Relaxed structures: Ta4NbVC4

In Ta4NbVC4, every V atom was replaced by Ti, Cr or Hf. Each began in the structure of Ta4NbVC4, and the atoms and the lattice relaxed within its symmetry.

Ta4NbVC4 (C2/m), relaxed in PBE (VASP):
{"group": "C2/m", "cell": {"a": 14.865, "b": 3.129, "c": 5.412, "beta": 97.03}, "sites": [["C", "4i", 0.0852, 0, 0.6893], ["C", "4i", 0.0873, 0.5, 0.2012], ["Nb", "2a", 0, 0, 0], ["Ta", "4i", 0.1666, 0.5, 0.8864], ["Ta", "4i", 0.1668, 0, 0.3902], ["V", "2d", 0, 0.5, 0.5]]}

Ta4NbVC4 (C2/m), relaxed in MS2 (GPAW):
{"group": "C2/m", "cell": {"a": 14.783, "b": 3.104, "c": 5.369, "beta": 97.03}, "sites": [["C", "4i", 0.0852, 0, 0.6893], ["C", "4i", 0.0873, 0.5, 0.2011], ["Nb", "2a", 0, 0, 0], ["Ta", "4i", 0.1674, 0.5, 0.8868], ["Ta", "4i", 0.1677, 0, 0.3904], ["V", "2d", 0, 0.5, 0.5]]}

Ta4NbHfC4 (C2/m), relaxed in MS2 (GPAW):
{"group": "C2/m", "cell": {"a": 15.102, "b": 3.146, "c": 5.45, "beta": 96.9}, "sites": [["C", "4i", 0.0903, 0.5, 0.1947], ["C", "4i", 0.0912, 0, 0.6994], ["Hf", "2d", 0, 0.5, 0.5], ["Nb", "2a", 0, 0, 0], ["Ta", "4i", 0.1691, 0, 0.3894], ["Ta", "4i", 0.1703, 0.5, 0.8913]]}

Ta4NbHfC4 (C2/m), held on the lattice of Ta4NbVC4, relaxed in PBE (VASP):
{"group": "C2/m", "cell": {"a": 14.865, "b": 3.129, "c": 5.412, "beta": 97.03}, "sites": [["C", "4i", 0.0903, 0.5, 0.1949], ["C", "4i", 0.0912, 0, 0.6995], ["Hf", "2d", 0, 0.5, 0.5], ["Nb", "2a", 0, 0, 0], ["Ta", "4i", 0.1695, 0, 0.3897], ["Ta", "4i", 0.1706, 0.5, 0.8914]]}
